Relaxed structures: LaZnPO

A uniaxial stress strained LaZnPO along [11-20]. Positive strain is tensile. Indices refer to the conventional cell of the ordered crystal (R-3m). The atoms and the rest of the lattice relaxed, so that the only stress is the imposed one.

LaZnPO (R-3m), relaxed in HSE06:
{"group": "R-3m", "cell": {"a": 4.034, "c": 31.515}, "sites": [["La", "6c", 0, 0, 0.1183], ["O", "6c", 0, 0, 0.1947], ["P", "6c", 0, 0, 0.3848], ["Zn", "6c", 0, 0, 0.3041]]}

LaZnPO (R-3m), relaxed in HSE03:
{"group": "R-3m", "cell": {"a": 4.037, "c": 31.527}, "sites": [["La", "6c", 0, 0, 0.1183], ["O", "6c", 0, 0, 0.1947], ["P", "6c", 0, 0, 0.3848], ["Zn", "6c", 0, 0, 0.3041]]}

LaZnPO (R-3m), -1.5% uniaxial strain along [11-20], relaxed in HSE06:
{"group": "C2/m", "cell": {"a": 7.02, "b": 3.974, "c": 10.794, "beta": 102.48}, "sites": [["La", "4i", 0.1179, 0, 0.3547], ["O", "4i", 0.1931, 0, 0.5843], ["P", "4i", 0.1148, 0.5, 0.8458], ["Zn", "4i", 0.1946, 0.5, 0.0872]]}

LaZnPO (R-3m), -1.5% uniaxial strain along [11-20], relaxed in PBEsol:
{"group": "C2/m", "cell": {"a": 6.955, "b": 3.936, "c": 10.659, "beta": 102.45}, "sites": [["La", "4i", 0.1175, 0, 0.3531], ["O", "4i", 0.1931, 0, 0.5847], ["P", "4i", 0.115, 0.5, 0.846], ["Zn", "4i", 0.1944, 0.5, 0.087]]}

LaZnPO (R-3m), -1.5% uniaxial strain along [11-20], relaxed in r2SCAN:
{"group": "C2/m", "cell": {"a": 7.012, "b": 3.969, "c": 10.805, "beta": 102.43}, "sites": [["La", "4i", 0.1176, 0, 0.3536], ["O", "4i", 0.1931, 0, 0.5845], ["P", "4i", 0.1154, 0.5, 0.8476], ["Zn", "4i", 0.1946, 0.5, 0.0871]]}

LaZnPO (R-3m), -1.5% uniaxial strain along [11-20], relaxed in r2SCAN+D3(BJ):
{"group": "C2/m", "cell": {"a": 6.982, "b": 3.951, "c": 10.747, "beta": 102.42}, "sites": [["La", "4i", 0.1174, 0, 0.353], ["O", "4i", 0.1931, 0, 0.5848], ["P", "4i", 0.1154, 0.5, 0.8476], ["Zn", "4i", 0.1944, 0.5, 0.0868]]}

LaZnPO (R-3m), -1.5% uniaxial strain along [11-20], relaxed in HSE03:
{"group": "C2/m", "cell": {"a": 7.025, "b": 3.976, "c": 10.799, "beta": 102.49}, "sites": [["La", "4i", 0.118, 0, 0.3547], ["O", "4i", 0.1931, 0, 0.5843], ["P", "4i", 0.1148, 0.5, 0.8457], ["Zn", "4i", 0.1946, 0.5, 0.0873]]}

LaZnPO (R-3m), -3% uniaxial strain along [11-20], relaxed in HSE06:
{"group": "C2/m", "cell": {"a": 7.054, "b": 3.914, "c": 10.83, "beta": 102.45}, "sites": [["La", "4i", 0.1175, 0, 0.3544], ["O", "4i", 0.1914, 0, 0.5843], ["P", "4i", 0.1144, 0.5, 0.8459], ["Zn", "4i", 0.1929, 0.5, 0.0867]]}

LaZnPO (R-3m), -3% uniaxial strain along [11-20], relaxed in PBEsol:
{"group": "C2/m", "cell": {"a": 6.991, "b": 3.876, "c": 10.691, "beta": 102.36}, "sites": [["La", "4i", 0.1172, 0, 0.3529], ["O", "4i", 0.1911, 0, 0.5846], ["P", "4i", 0.1147, 0.5, 0.8462], ["Zn", "4i", 0.1927, 0.5, 0.0863]]}

LaZnPO (R-3m), -3% uniaxial strain along [11-20], relaxed in r2SCAN:
{"group": "C2/m", "cell": {"a": 7.047, "b": 3.908, "c": 10.839, "beta": 102.38}, "sites": [["La", "4i", 0.1172, 0, 0.3533], ["O", "4i", 0.1912, 0, 0.5845], ["P", "4i", 0.115, 0.5, 0.8478], ["Zn", "4i", 0.1931, 0.5, 0.0865]]}

LaZnPO (R-3m), -3% uniaxial strain along [11-20], relaxed in r2SCAN+D3(BJ):
{"group": "C2/m", "cell": {"a": 7.017, "b": 3.891, "c": 10.78, "beta": 102.35}, "sites": [["La", "4i", 0.117, 0, 0.3528], ["O", "4i", 0.1911, 0, 0.5847], ["P", "4i", 0.1151, 0.5, 0.8477], ["Zn", "4i", 0.1928, 0.5, 0.0862]]}

LaZnPO (R-3m), -3% uniaxial strain along [11-20], relaxed in HSE03:
{"group": "C2/m", "cell": {"a": 7.059, "b": 3.916, "c": 10.834, "beta": 102.46}, "sites": [["La", "4i", 0.1175, 0, 0.3545], ["O", "4i", 0.1914, 0, 0.5842], ["P", "4i", 0.1144, 0.5, 0.8459], ["Zn", "4i", 0.193, 0.5, 0.0868]]}

LaZnPO (R-3m), -4.5% uniaxial strain along [11-20], relaxed in HSE06:
{"group": "C2/m", "cell": {"a": 7.089, "b": 3.853, "c": 10.866, "beta": 102.42}, "sites": [["La", "4i", 0.1171, 0, 0.3543], ["O", "4i", 0.1896, 0, 0.5842], ["P", "4i", 0.1141, 0.5, 0.846], ["Zn", "4i", 0.1911, 0.5, 0.0861]]}

LaZnPO (R-3m), -4.5% uniaxial strain along [11-20], relaxed in PBEsol:
{"group": "C2/m", "cell": {"a": 7.028, "b": 3.816, "c": 10.723, "beta": 102.25}, "sites": [["La", "4i", 0.1169, 0, 0.3528], ["O", "4i", 0.189, 0, 0.5845], ["P", "4i", 0.1146, 0.5, 0.8463], ["Zn", "4i", 0.1907, 0.5, 0.0856]]}

LaZnPO (R-3m), -4.5% uniaxial strain along [11-20], relaxed in r2SCAN:
{"group": "C2/m", "cell": {"a": 7.082, "b": 3.848, "c": 10.874, "beta": 102.32}, "sites": [["La", "4i", 0.1167, 0, 0.3531], ["O", "4i", 0.1893, 0, 0.5844], ["P", "4i", 0.1147, 0.5, 0.8479], ["Zn", "4i", 0.1914, 0.5, 0.0859]]}

LaZnPO (R-3m), -4.5% uniaxial strain along [11-20], relaxed in r2SCAN+D3(BJ):
{"group": "C2/m", "cell": {"a": 7.053, "b": 3.831, "c": 10.813, "beta": 102.27}, "sites": [["La", "4i", 0.1166, 0, 0.3526], ["O", "4i", 0.1891, 0, 0.5845], ["P", "4i", 0.1149, 0.5, 0.8479], ["Zn", "4i", 0.191, 0.5, 0.0855]]}

LaZnPO (R-3m), -4.5% uniaxial strain along [11-20], relaxed in HSE03:
{"group": "C2/m", "cell": {"a": 7.094, "b": 3.855, "c": 10.87, "beta": 102.42}, "sites": [["La", "4i", 0.1171, 0, 0.3543], ["O", "4i", 0.1896, 0, 0.5842], ["P", "4i", 0.114, 0.5, 0.846], ["Zn", "4i", 0.1913, 0.5, 0.0862]]}

LaZnPO (R-3m), -4.5% uniaxial strain along [11-20], other dimensions held, relaxed in HSE06:
{"group": "C2/m", "cell": {"a": 6.988, "b": 3.853, "c": 10.76, "beta": 102.5}, "sites": [["La", "4i", 0.1167, 0, 0.3533], ["O", "4i", 0.1906, 0, 0.5846], ["P", "4i", 0.115, 0.5, 0.8458], ["Zn", "4i", 0.1911, 0.5, 0.0858]]}

LaZnPO (R-3m), -4.5% uniaxial strain along [11-20], other dimensions held, relaxed in PBEsol:
{"group": "C2/m", "cell": {"a": 6.92, "b": 3.816, "c": 10.628, "beta": 102.54}, "sites": [["La", "4i", 0.1161, 0, 0.3518], ["O", "4i", 0.1904, 0, 0.5847], ["P", "4i", 0.1162, 0.5, 0.846], ["Zn", "4i", 0.1898, 0.5, 0.0854]]}

LaZnPO (R-3m), -4.5% uniaxial strain along [11-20], other dimensions held, relaxed in r2SCAN:
{"group": "C2/m", "cell": {"a": 6.979, "b": 3.848, "c": 10.772, "beta": 102.47}, "sites": [["La", "4i", 0.1163, 0, 0.3522], ["O", "4i", 0.1905, 0, 0.5847], ["P", "4i", 0.1159, 0.5, 0.8477], ["Zn", "4i", 0.1909, 0.5, 0.0856]]}

LaZnPO (R-3m), -4.5% uniaxial strain along [11-20], other dimensions held, relaxed in r2SCAN+D3(BJ):
{"group": "C2/m", "cell": {"a": 6.948, "b": 3.831, "c": 10.715, "beta": 102.48}, "sites": [["La", "4i", 0.1161, 0, 0.3517], ["O", "4i", 0.1904, 0, 0.5848], ["P", "4i", 0.1162, 0.5, 0.8476], ["Zn", "4i", 0.1904, 0.5, 0.0853]]}

LaZnPO (R-3m), -4.5% uniaxial strain along [11-20], other dimensions held, relaxed in HSE03:
{"group": "C2/m", "cell": {"a": 6.992, "b": 3.855, "c": 10.765, "beta": 102.51}, "sites": [["La", "4i", 0.1167, 0, 0.3534], ["O", "4i", 0.1906, 0, 0.5846], ["P", "4i", 0.115, 0.5, 0.8458], ["Zn", "4i", 0.1911, 0.5, 0.0859]]}
